Relaxed structures: In

In pure In, one In atom in 27 was replaced by Mg, Zn or Cd. All runs used one cell of 27 atoms, in which the atoms and the lattice relaxed.

Mg substituting for In in In (I4/mmm), 1 in 27, relaxed in r2SCAN (VASP) (doubtful: the k-mesh, or the interpolation on it, may be too coarse):
{"group": "I4/mmm", "cell": {"a": 10.117, "c": 13.737}, "sites": [["In", "4e", 0, 0, 0.3352], ["In", "8h", 0.1673, 0.1673, 0.5], ["In", "8i", 0, 0.3256, 0], ["In", "16m", 0.1648, 0.1648, 0.1681], ["In", "16n", 0, 0.3356, 0.3354], ["Mg", "2a", 0, 0, 0]]}

Mg substituting for In in In (I4/mmm), 1 in 27, relaxed in PBEsol (VASP) (doubtful: the k-mesh, or the interpolation on it, may be too coarse):
{"group": "I4/mmm", "cell": {"a": 10.127, "c": 13.329}, "sites": [["In", "4e", 0, 0, 0.3357], ["In", "8h", 0.1678, 0.1678, 0.5], ["In", "8i", 0, 0.3278, 0], ["In", "16m", 0.1651, 0.1651, 0.1679], ["In", "16n", 0, 0.3348, 0.3347], ["Mg", "2a", 0, 0, 0]]}

Zn substituting for In in In (I4/mmm), 1 in 27, relaxed in r2SCAN (VASP) (doubtful: the k-mesh, or the interpolation on it, may be too coarse):
{"group": "I4/mmm", "cell": {"a": 10.23, "c": 13.359}, "sites": [["In", "4e", 0, 0, 0.3353], ["In", "8h", 0.1681, 0.1681, 0.5], ["In", "8i", 0, 0.333, 0], ["In", "16m", 0.162, 0.162, 0.1615], ["In", "16n", 0, 0.3318, 0.3318], ["Zn", "2a", 0, 0, 0]]}

Zn substituting for In in In (I4/mmm), 1 in 27, relaxed in PBEsol (VASP) (doubtful: the k-mesh, or the interpolation on it, may be too coarse):
{"group": "I4/mmm", "cell": {"a": 10.148, "c": 13.192}, "sites": [["In", "4e", 0, 0, 0.3351], ["In", "8h", 0.1678, 0.1678, 0.5], ["In", "8i", 0, 0.3317, 0], ["In", "16m", 0.1626, 0.1626, 0.1627], ["In", "16n", 0, 0.3326, 0.3325], ["Zn", "2a", 0, 0, 0]]}
